Relaxed structures from a DFT study of Se on O's site in SnO2 (P42/mnm)

They can include metastable forms and reference structures, such as a clean host or a free molecule. Learned potentials proposed many of the starting structures, and made any amorphous part.

A periodic cell (O95SeSn48), relaxed in r2SCAN:
144
Lattice="-9.5187 -9.5187 0 9.5187 -9.5187 0 0 -9.5187 9.6027" pbc="T T T"
O -1.432 -15.763 0
O 3.308 -15.641 0
Sn -0.002 -14.273 0
Sn 4.767 -14.268 0
O -3.305 -12.837 0
O 1.461 -12.83 0
O 7.892 -11.086 0
O -6.168 -11.026 0
O -1.454 -10.981 0
O 3.303 -10.989 0
Sn 9.195 -9.672 0.001
Sn -4.747 -9.495 -0.001
Sn -0.005 -9.523 0
Sn 4.752 -9.534 0
Se -7.741 -8.558 0
O -3.266 -8.074 0
O 1.453 -8.07 0
O 6.227 -8.093 0
O -1.473 -6.207 0
O 3.3 -6.208 0
Sn -0.018 -4.768 0
Sn 4.737 -4.738 0
O -3.33 -3.339 0
O 1.451 -3.33 0
O -1.02 -18.164 1.639
Sn -2.404 -16.65 1.603
O -3.846 -15.199 1.587
O 0.938 -15.169 1.616
O -5.698 -13.352 1.606
O -0.932 -13.356 1.598
O 3.839 -13.353 1.627
Sn 7.079 -11.958 1.647
Sn -7.169 -11.907 1.599
Sn -2.387 -11.902 1.591
Sn 2.376 -11.903 1.606
O -8.765 -10.608 1.631
O -3.835 -10.456 1.595
O 0.92 -10.453 1.596
O 5.66 -10.47 1.609
O -0.923 -8.593 1.598
O 3.836 -8.593 1.591
Sn -2.386 -7.143 1.609
Sn 2.377 -7.138 1.587
O -3.846 -5.688 1.625
O 0.917 -5.687 1.596
O -0.947 -3.846 1.606
Sn 2.483 -16.516 1.716
O -5.499 -8.46 1.661
O -1.498 -20.496 3.214
Sn 0.003 -19.052 3.205
O -3.326 -17.569 3.205
O 1.475 -17.583 3.23
O -6.222 -15.737 3.185
O -1.45 -15.735 3.188
Sn -4.766 -14.279 3.192
Sn -0.008 -14.266 3.209
Sn 4.774 -14.263 3.232
O -8.045 -12.855 3.215
O -3.303 -12.828 3.191
O 1.456 -12.822 3.212
O 6.208 -12.839 3.247
O -1.458 -10.974 3.186
O 3.297 -10.967 3.204
O -6.249 -10.934 3.176
Sn -4.734 -9.522 3.209
Sn -0.009 -9.525 3.193
Sn 4.753 -9.514 3.199
O -3.256 -8.083 3.23
O 1.447 -8.079 3.166
O -1.454 -6.208 3.203
Sn 0.001 -4.763 3.2
O 3.314 -15.677 3.314
Sn -2.374 -21.409 4.825
O 0.914 -19.972 4.811
O -0.911 -18.114 4.797
O 3.835 -18.113 4.808
Sn -2.364 -16.655 4.792
O -3.823 -15.198 4.78
O 0.909 -15.218 4.804
O 5.695 -15.198 4.822
O -0.928 -13.351 4.803
O 8.59 -13.351 4.8
O -5.668 -13.325 4.78
O 3.851 -13.325 4.822
Sn -7.135 -11.889 4.793
Sn -2.374 -11.89 4.778
Sn 2.383 -11.888 4.809
O -3.848 -10.457 4.804
O 0.914 -10.453 4.792
O 5.67 -10.458 4.798
O -0.912 -8.596 4.805
O 3.835 -8.595 4.794
Sn 2.354 -7.168 4.752
Sn -2.365 -7.136 4.81
O 0.909 -5.699 4.798
Sn 2.354 -16.686 4.85
O -6.205 -15.677 6.288
Sn -0.007 -23.785 6.394
O 1.456 -22.341 6.391
O -1.458 -20.493 6.417
O 3.297 -20.486 6.398
Sn -4.733 -19.04 6.393
Sn -0.009 -19.043 6.409
Sn 4.753 -19.033 6.403
O -3.254 -17.603 6.371
O 1.447 -17.598 6.437
O 6.194 -17.569 6.398
O -1.454 -15.727 6.399
O 3.297 -15.737 6.417
O 8.068 -15.735 6.414
Sn -4.744 -14.263 6.37
Sn 0.002 -14.281 6.402
Sn 4.753 -14.279 6.41
O 1.474 -12.854 6.388
O -3.311 -12.838 6.356
O 6.216 -12.828 6.412
O -1.497 -10.977 6.389
O 3.269 -10.933 6.426
Sn 0.003 -9.533 6.398
O 1.475 -8.064 6.373
O -5.495 -17.977 7.941
Sn -7.034 -16.517 7.887
O 0.938 -24.688 7.986
O -0.931 -22.875 8.005
O 3.839 -22.871 7.976
Sn -2.387 -21.421 8.011
Sn 2.376 -21.422 7.996
O -3.835 -19.975 8.007
O 0.92 -19.972 8.006
O 5.66 -19.988 7.994
O 8.5 -18.163 7.965
O -0.922 -18.112 8.005
O 3.836 -18.111 8.011
Sn -2.386 -16.662 7.993
Sn 2.377 -16.657 8.016
Sn 7.115 -16.65 7.999
O -3.847 -15.207 7.978
O 0.916 -15.206 8.007
O 5.673 -15.199 8.015
O -0.946 -13.365 7.996
O 3.82 -13.352 7.996
Sn -2.44 -11.958 7.956
Sn 2.35 -11.907 8.003
O 0.754 -10.606 7.972

A periodic cell (O95SeSn48, charge +2), relaxed in r2SCAN:
144
Lattice="-9.5187 -9.5187 0 9.5187 -9.5187 0 0 -9.5187 9.6027" pbc="T T T"
O -1.471 -15.725 0
O 3.255 -15.707 0
Sn 0.011 -14.295 0
Sn 4.747 -14.288 0
Sn -4.781 -14.24 0
O -3.276 -12.851 0
O 1.481 -12.87 0
O 7.805 -11.059 0
O 3.287 -10.978 0
O -1.488 -10.941 0
Sn 9.14 -9.704 0
Sn 0.003 -9.507 0
Sn 4.746 -9.53 0
Sn -4.579 -9.412 0
Se -7.625 -8.811 0
O 1.464 -8.055 0
O 6.26 -8.117 0
O -3.163 -8.041 0
O 3.279 -6.154 0
O -1.475 -6.15 0
Sn -0.005 -4.742 0
O -3.31 -3.393 0
O 1.518 -3.261 0
O -0.919 -18.083 1.597
Sn -2.412 -16.631 1.599
O 0.925 -15.287 1.585
O -3.88 -15.186 1.59
O -0.894 -13.363 1.596
O 3.838 -13.367 1.62
O -5.676 -13.227 1.572
Sn -2.366 -11.917 1.589
Sn 2.373 -11.906 1.596
O -8.824 -10.633 1.644
O -3.907 -10.512 1.571
O 0.903 -10.465 1.591
O 5.627 -10.495 1.609
O -0.897 -8.556 1.598
O 3.854 -8.563 1.588
O -5.455 -8.427 1.64
Sn -2.347 -7.099 1.624
Sn 2.38 -7.12 1.582
O -3.885 -5.723 1.622
O 0.921 -5.652 1.599
O -0.901 -3.793 1.606
Sn 2.536 -16.54 1.75
Sn 7.053 -11.973 1.65
Sn -7.249 -11.923 1.685
O -1.533 -20.457 3.206
Sn -0.017 -19.032 3.216
O -3.293 -17.6 3.186
O 1.524 -17.616 3.214
O -6.241 -15.689 3.174
O -1.467 -15.726 3.184
Sn 0.004 -14.294 3.2
Sn 4.776 -14.257 3.24
Sn -4.774 -14.246 3.189
O 1.473 -12.857 3.189
O -3.289 -12.826 3.184
O -6.299 -10.892 3.174
O -1.485 -10.941 3.172
O 3.276 -10.949 3.188
Sn -4.731 -9.522 3.215
Sn -0.007 -9.515 3.186
Sn 4.751 -9.514 3.194
O -3.236 -8.098 3.216
O 1.464 -8.079 3.159
O -1.479 -6.172 3.223
Sn -0.013 -4.759 3.218
O 3.306 -15.656 3.337
O -8.045 -12.875 3.271
O 6.235 -12.867 3.257
Sn 2.361 -7.162 4.739
O -0.909 -22.851 4.82
Sn -2.365 -21.401 4.829
Sn 2.376 -21.395 4.831
O 0.889 -19.978 4.814
O -5.661 -18.091 4.793
O -0.894 -18.08 4.803
O 3.857 -18.091 4.81
Sn -2.385 -16.655 4.784
Sn 7.133 -16.655 4.819
O -3.846 -15.207 4.768
O 0.892 -15.245 4.798
O 5.672 -15.207 4.835
O -5.653 -13.288 4.778
O -0.909 -13.333 4.782
O 3.865 -13.287 4.824
Sn -2.364 -11.882 4.774
Sn 2.376 -11.876 4.772
O -3.871 -10.476 4.801
O 0.889 -10.459 4.788
O 5.647 -10.477 4.801
O -0.895 -8.562 4.799
O 0.892 -5.726 4.804
Sn 2.361 -16.681 4.864
O -6.213 -15.656 6.265
O -3.284 -12.867 6.346
O 1.474 -12.875 6.332
Sn 0.004 -23.813 6.403
O 1.474 -22.376 6.414
O -1.485 -20.459 6.43
O 3.277 -20.468 6.415
Sn -4.731 -19.041 6.388
Sn -0.007 -19.033 6.417
Sn 4.751 -19.032 6.409
O -3.235 -17.618 6.386
O 1.464 -17.598 6.444
O 6.226 -17.6 6.416
O -1.479 -15.691 6.38
O 3.278 -15.69 6.429
O 8.052 -15.726 6.418
Sn -4.742 -14.258 6.363
Sn -0.013 -14.278 6.384
Sn 4.745 -14.246 6.413
O 6.23 -12.827 6.419
O -1.532 -10.94 6.397
O 3.219 -10.891 6.428
Sn -0.018 -9.513 6.386
O 1.523 -8.098 6.388
Sn -6.983 -16.54 7.853
Sn 2.27 -11.923 7.918
O 0.925 -24.806 8.018
O -0.893 -22.882 8.007
O 3.838 -22.885 7.982
Sn -2.366 -21.436 8.013
Sn 2.373 -21.424 8.006
O -3.908 -20.031 8.032
O 0.903 -19.983 8.012
O 5.627 -20.013 7.994
O -0.897 -18.075 8.005
O 3.854 -18.082 8.015
O 8.6 -18.084 8.006
O -5.454 -17.945 7.963
Sn -2.347 -16.618 7.978
Sn 2.38 -16.639 8.021
Sn 7.107 -16.631 8.004
O -3.885 -15.242 7.98
O 0.921 -15.171 8.004
O 5.639 -15.186 8.012
O -0.901 -13.311 7.996
O 3.843 -13.227 8.03
Sn -2.466 -11.974 7.952
O 0.697 -10.631 7.959
O -6.58 -19.871 9.601

A periodic cell (O95SeSn48, charge +4), relaxed in r2SCAN:
144
Lattice="-9.5187 -9.5187 0 9.5187 -9.5187 0 0 -9.5187 9.6027" pbc="T T T"
Sn -0.035 -14.287 0.04
O 1.458 -12.888 0.007
O -3.303 -12.831 0.009
O 6.213 -12.789 0.017
O -6.192 -11.086 0.005
O -1.408 -11.052 0.008
O 3.305 -11.039 0.013
Sn -4.692 -9.744 0.03
Sn 0.001 -9.552 0.01
Sn 4.737 -9.544 0.004
O 1.412 -8.072 0.012
O 6.195 -8.081 0.005
O -1.488 -6.248 0.025
O 3.297 -6.236 0.011
Sn -0.022 -4.769 0.003
O -1.476 -1.543 0.004
Sn 4.736 -14.087 0.104
O -6.086 -6.207 0.088
O -0.891 -18.082 1.546
O 0.972 -15.314 1.545
O -8.531 -10.322 1.53
O -5.749 -8.658 1.522
Sn -2.407 -16.665 1.589
O -3.823 -15.198 1.577
O -5.723 -13.381 1.592
O -0.919 -13.43 1.637
Sn -7.175 -11.923 1.6
Sn -2.346 -11.942 1.607
Sn 2.337 -11.89 1.623
Sn 7.139 -11.901 1.639
O 0.912 -10.432 1.617
O 5.683 -10.446 1.611
O -1.024 -8.63 1.565
O 3.793 -8.631 1.599
Sn 2.364 -7.158 1.601
Sn -2.447 -7.134 1.611
O 0.923 -5.693 1.589
O -3.836 -5.621 1.623
O -0.966 -3.877 1.602
O 3.787 -13.341 1.702
O -3.774 -10.436 1.653
Sn 2.557 -16.568 1.75
O -1.398 -20.487 3.184
Sn 0.006 -18.985 3.188
O -3.36 -17.572 3.204
O 1.479 -17.54 3.208
O -6.185 -15.774 3.193
O -1.441 -15.801 3.195
Sn 0.002 -14.35 3.225
Sn -4.761 -14.292 3.157
O 1.417 -12.861 3.198
O -8.13 -12.8 3.188
O -3.317 -12.829 3.179
O 6.223 -12.793 3.227
O -6.249 -10.972 3.176
O -1.423 -11.009 3.193
O 3.276 -10.987 3.227
Sn -4.794 -9.541 3.223
Sn -0.03 -9.5 3.193
Sn 4.716 -9.526 3.194
O 1.433 -8.055 3.229
O -3.395 -8.038 3.187
O -1.46 -6.263 3.204
Sn -0.004 -4.805 3.179
O 3.384 -15.723 3.326
Sn 4.803 -14.243 3.273
O -5.731 -13.323 4.71
Sn -2.326 -21.422 4.797
Sn 2.333 -21.404 4.782
O -3.76 -19.945 4.754
O 0.929 -19.922 4.776
O 3.796 -18.154 4.818
O -1 -18.135 4.826
Sn -7.094 -16.656 4.79
Sn -2.446 -16.657 4.794
Sn 7.109 -16.674 4.806
O -8.555 -15.225 4.811
O 0.931 -15.222 4.826
O 5.718 -15.178 4.844
O -3.812 -15.134 4.789
O -0.959 -13.41 4.797
O 3.817 -13.359 4.833
O 8.587 -13.395 4.763
Sn -2.379 -11.919 4.76
Sn 2.332 -11.937 4.797
O -3.835 -10.458 4.801
O 0.931 -10.413 4.811
O -0.984 -8.634 4.797
Sn 2.379 -16.676 4.877
O 3.793 -8.665 4.878
Sn -0.037 -23.807 6.342
O -6.063 -15.707 6.325
Sn -4.788 -14.091 6.299
O 1.448 -22.391 6.4
O -1.399 -20.553 6.402
O 3.302 -20.552 6.396
Sn -4.711 -19.264 6.367
Sn 0.006 -19.064 6.393
Sn 4.742 -19.067 6.411
O 1.416 -17.587 6.437
O 6.178 -17.59 6.399
O -1.483 -15.774 6.384
O 8.093 -15.791 6.412
O 3.306 -15.75 6.445
Sn -0.024 -14.29 6.407
Sn 4.751 -14.274 6.423
O -3.306 -12.797 6.388
O 1.381 -12.806 6.414
O 6.222 -12.814 6.393
O -1.466 -11.062 6.395
O 3.303 -11.078 6.396
Sn -0.106 -9.608 6.373
O 1.262 -7.986 6.459
O -3.568 -17.465 6.554
O 0.886 -24.822 8.003
O -0.878 -22.944 7.995
O 3.814 -22.895 8.008
Sn -2.323 -21.495 8.002
Sn 2.347 -21.428 8.004
O -3.725 -20.017 7.998
O 0.921 -19.977 8.005
O 5.674 -19.987 8.008
O -5.765 -18.488 8.014
O -0.97 -18.206 8.005
O 3.804 -18.156 8.01
O 8.479 -18.214 7.987
Sn -2.24 -16.676 8.007
Sn 2.369 -16.673 8.031
Sn 7.083 -16.671 7.998
Sn -5.351 -16.589 7.991
O -3.895 -15.189 8.016
O 0.875 -15.232 8.01
O 5.695 -15.183 8.012
O -1.006 -13.419 8.006
O 3.804 -13.377 8.01
Sn -2.406 -11.918 7.997
Sn 2.348 -11.941 8.005
O 0.958 -10.373 8.007
Se -7.983 -16.937 8.11
O -3.565 -17.466 9.466
O -1.424 -25.307 9.584
Sn 9.381 -19.144 9.577
Sn 4.737 -14.282 9.6
O 1.374 -12.79 9.6

A periodic cell (O95SeSn48, charge +1, atomic moments summing to 0.7 μB), relaxed in r2SCAN:
144
Lattice="-9.5187 -9.5187 0 9.5187 -9.5187 0 0 -9.5187 9.6027" pbc="T T T"
O -1.429 -15.751 0
O 3.307 -15.662 0
Sn -4.766 -14.257 0
Sn 0.007 -14.27 0
Sn 4.763 -14.27 0
O -3.293 -12.829 0
O 1.474 -12.839 0
O 7.859 -11.11 0
O -1.456 -10.97 0
O 3.309 -10.99 0
O -6.315 -10.826 0
Sn 9.176 -9.74 0
Sn -4.689 -9.493 0
Sn 0.003 -9.516 0
Sn 4.755 -9.531 0
Se -7.815 -8.498 -0.001
O -3.259 -8.054 0
O 1.459 -8.062 0
O 6.242 -8.095 0
O -1.472 -6.192 0
O 3.304 -6.191 0
Sn -0.009 -4.76 0
O -3.333 -3.354 0
O 1.464 -3.31 0
O -0.971 -18.141 1.606
Sn -2.396 -16.644 1.6
O -3.842 -15.192 1.589
O 0.949 -15.2 1.605
O -0.914 -13.36 1.599
O 3.835 -13.366 1.631
O -5.675 -13.306 1.587
Sn -7.174 -11.9 1.61
Sn -2.371 -11.904 1.593
Sn 2.382 -11.901 1.605
O -8.759 -10.587 1.621
O -3.844 -10.464 1.597
O 0.922 -10.453 1.594
O 5.659 -10.475 1.608
O -0.92 -8.585 1.597
O 3.845 -8.585 1.591
O -5.545 -8.486 1.633
Sn -2.37 -7.127 1.612
Sn 2.384 -7.13 1.582
O -3.86 -5.697 1.627
O 0.921 -5.677 1.596
O -0.938 -3.835 1.606
Sn 7.064 -11.974 1.652
Sn 2.533 -16.487 1.751
O -1.495 -20.483 3.203
Sn 0.004 -19.037 3.207
O -3.304 -17.581 3.197
O 1.495 -17.574 3.22
O -6.219 -15.719 3.176
O -1.44 -15.741 3.186
Sn -4.761 -14.262 3.187
Sn -0.001 -14.273 3.21
Sn 4.788 -14.252 3.244
O -8.044 -12.847 3.217
O -3.291 -12.82 3.189
O 1.463 -12.83 3.207
O -1.452 -10.963 3.182
O 3.298 -10.965 3.202
O -6.258 -10.921 3.178
Sn -4.738 -9.521 3.213
Sn -0.002 -9.518 3.19
Sn 4.758 -9.514 3.197
O -3.27 -8.074 3.219
O 1.453 -8.075 3.159
O -1.456 -6.2 3.209
Sn 0.004 -4.758 3.203
O 3.339 -15.669 3.349
O 6.218 -12.838 3.259
Sn 2.358 -7.164 4.736
O -0.919 -22.862 4.803
Sn -2.36 -21.396 4.828
Sn 2.383 -21.403 4.799
O 0.916 -19.963 4.808
O -5.677 -18.106 4.791
O -0.907 -18.104 4.8
O 3.842 -18.107 4.812
Sn -2.37 -16.654 4.791
Sn 7.149 -16.654 4.811
O -3.817 -15.192 4.769
O 0.914 -15.218 4.805
O 5.702 -15.192 4.834
O -5.66 -13.311 4.773
O -0.918 -13.344 4.8
O 3.858 -13.311 4.829
Sn -2.359 -11.878 4.775
Sn 2.382 -11.885 4.803
O -3.843 -10.454 4.803
O 5.674 -10.454 4.8
O 0.916 -10.444 4.795
O -0.907 -8.586 4.803
O 0.914 -5.699 4.797
Sn 2.358 -16.683 4.866
O -6.181 -15.668 6.254
O -3.301 -12.838 6.344
Sn -0.002 -23.791 6.393
O 1.463 -22.348 6.396
O -1.452 -20.481 6.421
O 3.299 -20.484 6.4
Sn -4.739 -19.04 6.389
Sn -0.002 -19.037 6.413
Sn 4.758 -19.033 6.406
O -3.27 -17.594 6.384
O 1.453 -17.593 6.444
O 6.215 -17.581 6.406
O -1.457 -15.719 6.394
O 3.3 -15.719 6.427
O 8.078 -15.74 6.416
Sn -4.731 -14.252 6.359
Sn 0.004 -14.277 6.4
Sn 4.758 -14.262 6.416
O 1.475 -12.847 6.386
O 6.228 -12.82 6.413
O -1.494 -10.965 6.4
O 3.26 -10.92 6.425
Sn 0.004 -9.518 6.395
O 1.495 -8.055 6.382
Sn -6.988 -16.486 7.852
O 0.948 -24.717 7.997
O -0.915 -22.878 8.004
O 3.835 -22.885 7.972
Sn -2.372 -21.423 8.009
Sn 2.382 -21.419 7.997
O -3.845 -19.983 8.006
O 0.922 -19.971 8.008
O 5.659 -19.994 7.995
O -0.92 -18.104 8.006
O 3.845 -18.104 8.012
O 8.548 -18.142 7.997
O -5.546 -18.004 7.97
Sn -2.37 -16.645 7.991
Sn 2.384 -16.649 8.02
Sn 7.122 -16.644 8.003
O -3.86 -15.216 7.975
O 0.921 -15.196 8.007
O 5.676 -15.192 8.013
O -0.937 -13.354 7.996
O 3.844 -13.306 8.016
Sn -2.455 -11.974 7.95
Sn 2.345 -11.9 7.992
O 0.762 -10.585 7.982

A periodic cell (O95SeSn48, charge +3, atomic moments summing to 0.8 μB), relaxed in r2SCAN:
144
Lattice="-9.5187 -9.5187 0 9.5187 -9.5187 0 0 -9.5187 9.6027" pbc="T T T"
O -1.423 -15.803 0.005
Sn 0.021 -14.295 0.004
O 1.48 -12.867 0.002
O -3.287 -12.832 0.001
O -6.136 -11.049 0.006
O -1.429 -11.005 0.002
O 3.336 -11.036 0.002
Sn 4.738 -9.579 0.002
Sn -4.706 -9.543 0.005
Sn 0.021 -9.531 0.005
O 6.451 -8.213 0.001
O -3.31 -8.059 0.004
O 1.496 -8.082 0.002
O -6.285 -6.311 0.002
O -1.445 -6.213 0.004
O 3.344 -6.218 0
Sn -4.777 -4.808 0.004
Sn 0.03 -4.776 0.003
O 1.447 -3.256 0.009
O -1.445 -1.649 0.008
Se -8.229 -9.391 0.083
O 0.916 -15.288 1.595
O -3.86 -15.168 1.582
O -5.662 -13.379 1.622
O -0.914 -13.409 1.605
O 3.816 -13.417 1.603
Sn -7.076 -11.963 1.625
Sn 7.099 -12.024 1.634
Sn -2.353 -11.914 1.604
Sn 2.39 -11.925 1.604
O -3.812 -10.452 1.609
O 0.952 -10.465 1.587
O 5.786 -10.424 1.58
O -5.707 -8.628 1.597
O -0.913 -8.606 1.586
O 3.908 -8.586 1.579
Sn -2.359 -7.147 1.593
Sn 2.413 -7.142 1.586
O -3.86 -5.721 1.603
O 0.971 -5.673 1.597
O -0.918 -3.874 1.601
Sn 2.455 -16.618 1.715
Sn -2.408 -16.493 1.71
O -8.422 -10.325 1.679
O -1.027 -18.018 1.817
O -1.408 -20.526 3.163
O 1.453 -17.578 3.235
O -3.339 -17.518 3.233
O -6.178 -15.744 3.181
Sn -4.747 -14.269 3.231
Sn 0.031 -14.277 3.228
Sn 4.773 -14.29 3.215
O -8.07 -12.792 3.203
O -3.28 -12.829 3.204
O 1.479 -12.84 3.2
O 6.211 -12.839 3.244
O -6.167 -11.005 3.213
O -1.417 -10.991 3.189
O 3.355 -10.995 3.174
Sn -4.732 -9.543 3.216
Sn 0.018 -9.526 3.168
Sn 4.797 -9.524 3.199
O -3.307 -8.07 3.178
O 1.479 -8.083 3.159
O -1.444 -6.216 3.184
Sn 0.027 -4.776 3.199
Sn -0.014 -19.026 3.29
O -1.451 -15.68 3.285
O 3.333 -15.742 3.274
Sn 2.394 -7.168 4.738
O -0.886 -22.861 4.786
Sn -2.337 -21.414 4.816
O -3.778 -19.951 4.789
O 0.949 -19.958 4.835
O 3.841 -18.146 4.808
O -8.563 -15.215 4.79
O -3.813 -15.193 4.809
O 0.954 -15.219 4.815
O 5.697 -15.205 4.8
O 3.833 -13.36 4.792
O -5.678 -13.348 4.806
O -0.889 -13.346 4.822
Sn -7.113 -11.889 4.816
Sn -2.333 -11.891 4.792
Sn 2.407 -11.892 4.789
O -3.782 -10.436 4.819
O 0.965 -10.431 4.768
O -0.913 -8.599 4.768
O 3.838 -8.628 4.801
Sn -2.377 -7.149 4.76
O -0.931 -18.118 4.861
Sn -2.385 -16.662 4.853
Sn 2.397 -16.685 4.861
O -6.168 -15.72 6.301
O 8.066 -15.673 6.324
Sn 0.017 -9.522 6.338
Sn 0.032 -23.794 6.38
O 1.481 -22.359 6.405
O -1.419 -20.512 6.42
O 3.351 -20.511 6.432
Sn -4.737 -19.062 6.394
Sn 0.018 -19.046 6.447
Sn 4.799 -19.041 6.41
O -3.319 -17.582 6.435
O 1.48 -17.604 6.443
O 6.19 -17.525 6.381
O -1.445 -15.735 6.428
O 3.339 -15.746 6.423
Sn -4.736 -14.27 6.39
Sn 0.03 -14.296 6.407
Sn 4.762 -14.264 6.375
O -3.304 -12.83 6.367
O 1.454 -12.804 6.393
O 6.234 -12.829 6.404
O -1.416 -10.999 6.439
O 3.363 -11.013 6.39
O 1.477 -8.046 6.391
O 8.524 -17.996 7.804
Sn -7.018 -16.572 7.868
Sn 7.114 -16.491 7.899
O 1.048 -10.377 7.911
O 0.924 -24.812 8.014
O -0.912 -22.93 8.003
O 3.811 -22.939 8.004
Sn -2.354 -21.432 8.003
Sn 2.389 -21.442 8.005
O -3.814 -19.965 8.001
O 0.951 -19.985 8.023
O 5.788 -19.942 8.03
O -5.727 -18.146 8.022
O -0.914 -18.124 8.026
O 3.907 -18.106 8.029
Sn -2.361 -16.664 8.018
Sn 2.411 -16.662 8.017
O -3.867 -15.241 8.002
O 0.971 -15.192 8.012
O 5.658 -15.166 8.019
O -0.917 -13.395 8.007
O 3.84 -13.37 7.986
Sn -2.407 -12.016 7.974
Sn 2.415 -11.939 7.979
Sn -4.781 -23.753 9.599
Sn 8.275 -18.767 9.601
O -3.342 -12.876 9.601

A periodic cell (O95SeSn48, charge +6), relaxed in r2SCAN:
144
Lattice="-9.5187 -9.5187 0 9.5187 -9.5187 0 0 -9.5187 9.6027" pbc="T T T"
Sn -4.76 -14.274 0.001
O -3.281 -12.824 0.002
O 6.196 -12.819 0.033
O -6.207 -11.079 0.003
O 3.34 -11.03 0.008
Sn -4.721 -9.734 0.024
O -1.457 -6.242 0.036
Sn -0.022 -14.208 0.056
Sn 4.707 -14.12 0.086
Sn -0.077 -0.31 0.089
O -0.797 -18.091 1.509
O 0.98 -15.307 1.51
O -5.727 -8.643 1.522
O -0.998 -8.621 1.544
Sn -2.35 -16.675 1.573
O -3.784 -15.217 1.558
O -5.681 -13.39 1.592
Sn -7.121 -11.962 1.62
Sn -2.336 -11.912 1.599
Sn 2.373 -11.884 1.61
Sn 7.119 -11.927 1.645
O -8.469 -10.375 1.614
O -3.771 -10.423 1.633
O 0.94 -10.431 1.601
O 5.712 -10.437 1.601
O 3.849 -8.606 1.576
Sn 2.395 -7.152 1.581
Sn -2.424 -7.135 1.609
O -3.861 -5.673 1.594
O 0.958 -5.676 1.572
O -0.95 -3.862 1.591
Sn 2.573 -16.555 1.71
O -0.901 -13.392 1.653
O 3.779 -13.386 1.69
O -1.401 -20.469 3.163
Sn 0.025 -18.975 3.219
O -3.304 -17.586 3.181
O 1.5 -17.534 3.189
O -6.148 -15.759 3.168
O -1.407 -15.802 3.182
Sn -4.708 -14.299 3.151
Sn 0.027 -14.34 3.222
O 1.45 -12.867 3.175
O -8.096 -12.817 3.195
O -3.292 -12.824 3.172
O 6.221 -12.803 3.235
O -6.2 -10.987 3.184
O -1.412 -10.976 3.191
O 3.321 -10.996 3.211
Sn -4.77 -9.534 3.221
Sn 0 -9.477 3.156
Sn 4.742 -9.518 3.179
O -3.341 -8.055 3.192
O 1.469 -8.036 3.223
O -1.431 -6.269 3.201
Sn 0.019 -4.804 3.162
O 3.398 -15.732 3.3
Sn 4.83 -14.278 3.26
O -5.731 -13.366 4.705
O 8.591 -13.371 4.726
O 0.988 -10.452 4.733
Sn -2.321 -21.395 4.79
Sn 2.365 -21.405 4.78
O -3.759 -19.928 4.761
O 0.949 -19.929 4.78
O -0.983 -18.134 4.834
O 3.855 -18.127 4.823
Sn -2.419 -16.657 4.778
Sn -7.038 -16.604 4.768
O -8.54 -15.218 4.816
O -3.834 -15.184 4.802
O 0.962 -15.205 4.819
O 5.742 -15.212 4.848
O -0.931 -13.383 4.794
O 3.844 -13.376 4.813
Sn 2.381 -11.971 4.768
Sn -2.362 -11.907 4.75
O -3.796 -10.44 4.798
O -0.903 -8.643 4.823
Sn -2.36 -7.172 4.808
Sn 2.402 -16.676 4.861
O 3.817 -8.635 4.861
Sn -0.036 -23.735 6.302
Sn -4.801 -14.115 6.3
O -3.305 -12.814 6.344
Sn -0.009 -9.74 6.283
O 1.481 -22.387 6.404
O -1.387 -20.543 6.402
O 3.337 -20.543 6.38
Sn -4.739 -19.249 6.361
Sn 0.04 -19.065 6.395
Sn 4.785 -19.063 6.409
O 1.448 -17.584 6.426
O 6.327 -17.648 6.45
O -6.106 -15.758 6.446
O -1.453 -15.766 6.356
O 8.14 -15.771 6.412
O 3.328 -15.742 6.43
Sn 0.002 -14.28 6.396
Sn 4.763 -14.264 6.402
O 1.372 -12.761 6.406
O 6.24 -12.809 6.384
O 3.282 -11.059 6.387
O -1.484 -11.019 6.446
O 1.341 -8.031 6.432
O -3.554 -17.458 6.585
O 0.885 -24.901 7.934
O -0.86 -22.937 7.986
O 3.843 -22.876 7.995
Sn -2.326 -21.469 7.995
Sn 2.391 -21.401 7.992
O -3.773 -20.012 7.99
O 0.949 -19.978 7.998
O 5.686 -20.01 7.999
O -5.855 -18.433 8.012
O -0.932 -18.205 7.997
O 3.863 -18.133 8.003
Se -8.395 -17.041 8.046
Sn -2.149 -16.656 8
Sn 2.397 -16.668 8.016
Sn -5.141 -16.638 7.99
Sn 7.079 -16.552 7.998
O 0.896 -15.219 8.002
O -3.814 -15.138 8.006
O 5.693 -15.141 8
O -1.001 -13.423 7.996
O 3.825 -13.377 8.003
Sn -2.459 -11.992 7.986
Sn 2.382 -11.965 8
O 0.964 -10.349 8.018
O 8.997 -17.845 8.098
O -3.553 -17.46 9.422
O -6.145 -15.791 9.549
O -1.388 -25.25 9.575
O 1.5 -22.403 9.584
O -1.397 -20.556 9.594
Sn 0.033 -19.072 9.598
Sn 4.782 -19.059 9.594
O 1.444 -17.587 9.6
O 6.339 -17.648 9.556
O 3.326 -15.748 9.597
Sn -0.002 -14.278 9.6
O 1.355 -12.739 9.598
O -1.542 -11.057 9.566
